Computed properties of HfV6Sn6 (P6/mmm)

The starting structure is a guess, made by putting other elements into another crystal's structure, and relaxing or resizing it with learned potentials.

How was it computed?
r2SCAN: meta-GGA DFT, gave the structure
HSE06: hybrid DFT, at the r2SCAN geometry
PBEsol: plane-wave DFT, relaxed for itself

Computing times, on virtual CPUs of a shared Intel Xeon server
Method | k-points | One run
r2SCAN | 7×7×3 | 86 s on 1 CPU
PBEsol | 7×7×3 | 42 s on 1 CPU
r2SCAN+rVV10+SOC | 7×7×3 | 1.7 min on 2 CPUs
HSE06 | 7×7×3 | 70 s on 8 CPUs
One run is the wall time to compute the 13-atom cell from scratch, at fixed geometry with those k-points, plus any analysis of its bands, orbitals and charges, which differs between methods.

HSE06 tends to make a metal's bands too wide and its moments too large, so a GGA is often nearer to measurement. The density of states is a broadened average over interpolated bands, and can be 20% or more from the value at the Fermi level itself.

Where are the atoms?
data_HfV6Sn6
_symmetry_space_group_name_H-M 'P6/mmm'
_symmetry_Int_Tables_number 191
_cell_length_a 5.415
_cell_length_b 5.415
_cell_length_c 9.174
_cell_angle_alpha 90
_cell_angle_beta 90
_cell_angle_gamma 120
loop_
_atom_site_label
_atom_site_fract_x
_atom_site_fract_y
_atom_site_fract_z
V1 0 0.5 0.2467
Sn1 0.3333 0.6667 0
Sn2 0.3333 0.6667 0.5
Sn3 0 0 0.3253
Hf1 0 0 0

What does the calculation predict?
Method | Formation energy (eV/atom) | Volume per atom (Å³) | Bulk modulus (GPa) | Density of states within 0.4 eV of E_F (states/eV per atom)
r2SCAN | −0.193 | 17.92 | n/a | 0.58
HSE06 | n/a | n/a | n/a | 0.38
PBEsol | −0.231 | 17.53 | 140 | 0.66

It has no band gap in r2SCAN, and the states at the Fermi level are mainly V d. It has none in HSE06 either.

What has been measured?
The measured lattice constant a is 5.4565 Å at 295 K (He et al., 2024), while r2SCAN gives 5.415 Å. The measured lattice constant c is 9.1678 Å at 295 K (He et al., 2024), while r2SCAN gives 9.174 Å. The measured volume per atom is 18.18 Å³ at 295 K (He et al., 2024), while r2SCAN gives 17.92 Å³.

What is known of its stability?
At 0 K, PBEsol finds no imaginary vibration at the zone centre.